Computed properties of Mg5Sn3Se8 (R-3m)

Mg5Sn3Se8 was modelled from Cd5Sn3Se8 (R-3m; itself made from CdSe by substitution) by replacing Cd by Mg.

Method
Our DFT code relaxed the cell in r2SCAN, with our DFT code's soft PAW datasets, plane waves to 500 eV, Gaussian smearing of 0.1 eV. That geometry also served for the hybrid sX-LDA (VASP). A copy was also relaxed with PBEsol (our DFT code) and the machine-learned potential PET-OMat-S.

Computing times, on virtual CPUs of a shared AMD EPYC server
Method | k-points | One run
r2SCAN (our DFT code) | 5×5×5 | 92 s on 2 CPUs
PBEsol (our DFT code) | 5×5×5 | 1.7 min on 1 CPU
r2SCAN+rVV10 (our DFT code) | 5×5×5 | 64 s on 4 CPUs
sX-LDA (VASP) | 3×3×3 | not given
HSE06 (our DFT code) | 5×5×5 | 58 s on 12 CPUs
PET-OMat-S | n/a | under 1 s on 1 CPU
One run is the wall time to compute the 16-atom cell from scratch, at fixed geometry with those k-points, plus any analysis of its bands, orbitals and charges, which differs between methods.

sX-LDA is the LDA with full exact exchange under Thomas-Fermi (exponential) screening. This is VASP's form of it, with one range for all crystals, so its errors needn't be those of other published forms. sX-LDA typically makes a semiconductor's gap 0.5 eV too narrow.

Properties
Property | Method and value
Band gap (eV) | r2SCAN gives 0.78, PBEsol gives 0.28, sX-LDA gives 0.43
Formation energy (eV/atom) | r2SCAN gives −1.000, PBEsol gives −0.901, PET-OMat-S gives −0.884
Volume per atom (Å³) | r2SCAN gives 23.35, PBEsol gives 22.87, PET-OMat-S gives 23.76
Bulk modulus (GPa) | PET-OMat-S gives 53
Harmonic-mean electron mass (m_e) | r2SCAN gives 0.227
Harmonic-mean hole mass (m_e) | r2SCAN gives 0.55

In r2SCAN the gap is indirect; the valence edge is mainly Se p and Sn s; the conduction edge is mainly Mg s.

Stability
At 0 K, r2SCAN finds no imaginary vibration at the zone centre.

Structure
data_Mg5Sn3Se8
_symmetry_space_group_name_H-M 'R-3m'
_symmetry_Int_Tables_number 166
_cell_length_a 8.064
_cell_length_b 8.064
_cell_length_c 19.905
_cell_angle_alpha 90
_cell_angle_beta 90
_cell_angle_gamma 120
loop_
_atom_site_label
_atom_site_fract_x
_atom_site_fract_y
_atom_site_fract_z
Se1 0.1606 0.3212 0.0894
Se2 0 0 0.2404
Mg1 0 0.5 0.5
Mg2 0 0 0.5
Mg3 0 0 0
Sn1 0 0.5 0

Mg has 6 Se at 2.75 to 2.86 Å; Sn has 6 Se at 2.97 Å.